Crystal record: LaFeSe3 (Pm-3m)

This crystal was modelled from LaFeS3 (Pm-3m; itself made from LaFeO3 by substitution) by replacing S by Se.

PBE: plane-wave DFT (Quantum ESPRESSO), gave the structure
HSE03: hybrid DFT (VASP), at the PBE geometry
SevenNet-l3i5: machine-learned potential, relaxed for itself
SCAN: meta-GGA DFT (VASP), at the PBE geometry

Computing times, on virtual CPUs of a shared server
Method | k-points | One run
PBE (Quantum ESPRESSO) | 8×8×8 | 96 s on 4 CPUs
SCAN (VASP) | 8×8×8 | not given
HSE03 (VASP) | 4×4×4 | not given
SevenNet-l3i5 | n/a | under 1 s on 1 CPU
One run is the wall time to compute the 5-atom cell from scratch, at fixed geometry with those k-points, plus any analysis of its bands, orbitals and charges, which differs between methods.

A machine-learned potential finds that this structure, once disturbed, distorts and gains at least 156 meV per atom. The density of states is a broadened average over interpolated bands, and can be 20% or more from the value at the Fermi level itself. Bulk LaFeSe3 was computed with parallel spins. At its relaxed geometry under PBE, one antiparallel start ends about 65 meV per magnetic atom higher, and no other order was tried.

{"space_group": "Pm-3m (No. 221)", "abc_angstrom": [4.844, 4.844, 4.844], "angles": [90, 90, 90], "sites": [["Se", "3c", 0, 0.5, 0.5], ["Fe", "1b", 0.5, 0.5, 0.5], ["La", "1a", 0, 0, 0]]}

Property | Method and value
Formation energy (eV/atom) | PBE gives −0.856, SevenNet-l3i5 gives −0.872
Spin moment per atom (μB) | PBE gives 0.60, HSE03 gives 0.93, SCAN gives 0.68
Volume per atom (Å³) | PBE gives 22.73, SevenNet-l3i5 gives 22.06
Bulk modulus (GPa) | SevenNet-l3i5 gives 70
Density of states at E_F (states/eV per atom) | PBE gives 0.97, SCAN gives 0.72

It has no band gap in PBE, and the states at the Fermi level are mainly Fe d.

At 0 K, SevenNet-l3i5 finds it unstable, with imaginary vibration at the zone centre (down to 104i cm⁻¹).